Relaxed structures: Nb5WMo4

In Nb5WMo4, every Mo atom was replaced by Si, V, Cr or Co. Each began in the structure of Nb5WMo4, and the atoms and the lattice relaxed within its symmetry.

Nb5WMo4 (P4/mmm), relaxed in LDA (VASP):
{"group": "P4/mmm", "cell": {"a": 3.179, "c": 15.902}, "sites": [["Mo", "2h", 0.5, 0.5, 0.0999], ["Mo", "2h", 0.5, 0.5, 0.2996], ["Nb", "1a", 0, 0, 0], ["Nb", "2g", 0, 0, 0.1996], ["Nb", "2g", 0, 0, 0.3992], ["W", "1d", 0.5, 0.5, 0.5]]}

Nb5WMo4 (P4/mmm), relaxed in HSE06 (our DFT code):
{"group": "P4/mmm", "cell": {"a": 3.206, "c": 16.037}, "sites": [["Mo", "2h", 0.5, 0.5, 0.1], ["Mo", "2h", 0.5, 0.5, 0.2997], ["Nb", "1a", 0, 0, 0], ["Nb", "2g", 0, 0, 0.1995], ["Nb", "2g", 0, 0, 0.3989], ["W", "1d", 0.5, 0.5, 0.5]]}

Nb5WMo4 (P4/mmm), relaxed in vdW-DF (SIESTA):
{"group": "P4/mmm", "cell": {"a": 3.264, "c": 16.328}, "sites": [["Mo", "2h", 0.5, 0.5, 0.0999], ["Mo", "2h", 0.5, 0.5, 0.2997], ["Nb", "1a", 0, 0, 0], ["Nb", "2g", 0, 0, 0.1997], ["Nb", "2g", 0, 0, 0.3994], ["W", "1d", 0.5, 0.5, 0.5]]}

Nb5WSi4 (P4/mmm), relaxed in r2SCAN (our DFT code):
{"group": "P4/mmm", "cell": {"a": 3.342, "c": 14.16}, "sites": [["Nb", "1a", 0, 0, 0], ["Nb", "2g", 0, 0, 0.1989], ["Nb", "2g", 0, 0, 0.3931], ["Si", "2h", 0.5, 0.5, 0.0994], ["Si", "2h", 0.5, 0.5, 0.3005], ["W", "1d", 0.5, 0.5, 0.5]]}

Nb5WV4 (P4/mmm), relaxed in r2SCAN (our DFT code):
{"group": "P4/mmm", "cell": {"a": 3.184, "c": 15.759}, "sites": [["Nb", "1a", 0, 0, 0], ["Nb", "2g", 0, 0, 0.1975], ["Nb", "2g", 0, 0, 0.3973], ["V", "2h", 0.5, 0.5, 0.0993], ["V", "2h", 0.5, 0.5, 0.2963], ["W", "1d", 0.5, 0.5, 0.5]]}

Nb5WCr4 (P4/mmm), relaxed in r2SCAN (our DFT code):
{"group": "P4/mmm", "cell": {"a": 3.117, "c": 15.59}, "sites": [["Cr", "2h", 0.5, 0.5, 0.0985], ["Cr", "2h", 0.5, 0.5, 0.2958], ["Nb", "1a", 0, 0, 0], ["Nb", "2g", 0, 0, 0.1964], ["Nb", "2g", 0, 0, 0.3931], ["W", "1d", 0.5, 0.5, 0.5]]}

Nb5WCo4 (P4/mmm), relaxed in LDA (VASP):
{"group": "P4/mmm", "cell": {"a": 3.158, "c": 14.05}, "sites": [["Co", "2h", 0.5, 0.5, 0.0952], ["Co", "2h", 0.5, 0.5, 0.2858], ["Nb", "1a", 0, 0, 0], ["Nb", "2g", 0, 0, 0.1889], ["Nb", "2g", 0, 0, 0.3891], ["W", "1d", 0.5, 0.5, 0.5]]}

Nb5WCo4 (P4/mmm), relaxed in HSE06 (our DFT code):
{"group": "P4/mmm", "cell": {"a": 3.195, "c": 14.138}, "sites": [["Co", "2h", 0.5, 0.5, 0.0951], ["Co", "2h", 0.5, 0.5, 0.2843], ["Nb", "1a", 0, 0, 0], ["Nb", "2g", 0, 0, 0.1862], ["Nb", "2g", 0, 0, 0.3891], ["W", "1d", 0.5, 0.5, 0.5]]}

Nb5WCo4 (P4/mmm), relaxed in vdW-DF (SIESTA):
{"group": "P4/mmm", "cell": {"a": 3.246, "c": 14.575}, "sites": [["Co", "2h", 0.5, 0.5, 0.0954], ["Co", "2h", 0.5, 0.5, 0.2863], ["Nb", "1a", 0, 0, 0], ["Nb", "2g", 0, 0, 0.1902], ["Nb", "2g", 0, 0, 0.3907], ["W", "1d", 0.5, 0.5, 0.5]]}

Nb5WCo4 (P4/mmm), held on the lattice of Nb5WMo4, spin-polarized, relaxed in PBEsol (our DFT code):
{"group": "P4/mmm", "cell": {"a": 3.197, "c": 15.992}, "sites": [["Co", "2h", 0.5, 0.5, 0.0982], ["Co", "2h", 0.5, 0.5, 0.2954], ["Nb", "1a", 0, 0, 0], ["Nb", "2g", 0, 0, 0.1974], ["Nb", "2g", 0, 0, 0.3966], ["W", "1d", 0.5, 0.5, 0.5]]}

Nb5WCo4 (P4/mmm), held on the lattice of Nb5WMo4, spin-polarized, relaxed in r2SCAN (our DFT code):
{"group": "P4/mmm", "cell": {"a": 3.221, "c": 16.109}, "sites": [["Co", "2h", 0.5, 0.5, 0.098], ["Co", "2h", 0.5, 0.5, 0.2964], ["Nb", "1a", 0, 0, 0], ["Nb", "2g", 0, 0, 0.1976], ["Nb", "2g", 0, 0, 0.397], ["W", "1d", 0.5, 0.5, 0.5]]}
